Relaxed structures: In4GaSb5

Films of In4GaSb5 with (11-20) faces were cut to different thicknesses. Each has the bulk's composition, and bare surfaces. Indices refer to the conventional cell of the ordered crystal (R3m). On the cubic axes of the simpler crystal in which Ga and In aren't told apart, (11-20) is of the type {110}. The in-plane lattice was held at the bulk's, and all atoms relaxed.

The (11-20) surface of In4GaSb5 (R3m), 4.6 Å film, relaxed in PBE:
20
Lattice="19.1084 0 0 -1.1253 7.9526 0 0 0 15.3186" pbc="T T F"
Sb 17.801 1.387 6.136
Sb 2.087 4.631 6.139
Sb 13.277 6.106 6.139
Sb 9.846 2.858 6.167
Sb 5.595 7.788 6.379
In 15.308 0.603 7.31
Ga 7.529 2.216 7.335
In -0.401 3.835 7.313
In 10.78 5.313 7.296
In 3.035 7.014 7.404
In 3.597 3.038 7.915
In 11.342 1.337 8.023
In 14.746 4.579 8.009
Ga 6.966 6.192 7.984
In -0.964 7.812 8.006
Sb 6.158 3.811 8.939
Sb 2.65 0.655 9.179
Sb 13.839 2.129 9.18
Sb 17.238 5.363 9.182
Sb 9.284 6.835 9.152

The (11-20) surface of In4GaSb5 (R3m), 7.0 Å film, relaxed in PBE:
30
Lattice="19.1084 0 0 -1.1253 7.9526 0 0 0 17.6372" pbc="T T F"
Sb 18.001 1.157 6.192
Sb 9.97 2.694 6.209
Sb 2.354 4.347 6.195
Sb 13.473 5.896 6.188
Sb 5.808 7.618 6.405
In 15.293 0.61 6.919
In -0.359 3.813 6.92
In 10.768 5.343 6.913
In 3.068 6.997 6.958
Ga 7.501 2.212 7.092
In 18.869 0.268 8.819
Sb 2.659 0.6 8.819
In 10.898 1.793 8.819
Sb 13.794 2.161 8.819
In 3.242 3.448 8.819
Sb 6.148 3.81 8.819
In 14.344 5.02 8.819
Sb 17.246 5.355 8.819
Ga 6.569 6.582 8.819
Sb 9.284 6.888 8.819
Ga 7.501 2.212 10.546
In 15.293 0.61 10.718
In -0.359 3.813 10.717
In 10.768 5.343 10.724
In 3.068 6.997 10.679
Sb 5.808 7.618 11.233
Sb 18.001 1.157 11.445
Sb 9.97 2.694 11.428
Sb 2.354 4.347 11.443
Sb 13.473 5.896 11.45

The (11-20) surface of In4GaSb5 (R3m), 9.3 Å film, relaxed in PBE:
40
Lattice="19.1084 0 0 -1.1253 7.9526 0 0 0 19.9558" pbc="T T F"
Sb 18.013 1.166 6.121
Sb 2.332 4.378 6.128
Sb 13.433 5.91 6.12
Sb 9.947 2.709 6.156
Sb 5.814 7.612 6.475
In 15.368 0.545 7.017
In -0.314 3.76 7.03
In 10.792 5.293 7.034
In 3.111 6.935 7.121
Ga 7.554 2.182 7.216
In 18.982 0.153 8.634
In 11.042 1.683 8.617
In 3.334 3.345 8.623
In 14.438 4.899 8.618
Ga 6.661 6.481 8.79
Sb 2.721 0.547 8.936
Sb 13.889 2.082 8.899
Sb 6.194 3.746 8.921
Sb 17.29 5.291 8.901
Sb 9.344 6.833 8.937
Sb 9.907 2.856 11.019
Sb 2.159 4.524 11.02
Sb 5.632 7.722 11.034
Sb 17.853 1.315 11.055
Sb 13.327 6.059 11.057
Ga 7.224 2.504 11.166
In 15.001 0.922 11.338
In 18.419 4.129 11.322
In 10.48 5.659 11.338
In 2.771 7.321 11.333
Ga 6.991 6.159 12.74
In 3.674 2.959 12.835
In 11.355 1.316 12.922
In 14.806 4.522 12.939
In -0.877 7.736 12.926
Sb 6.377 3.636 13.481
Sb 2.895 0.401 13.828
Sb 13.996 1.934 13.836
Sb 17.45 5.142 13.835
Sb 9.385 6.685 13.799
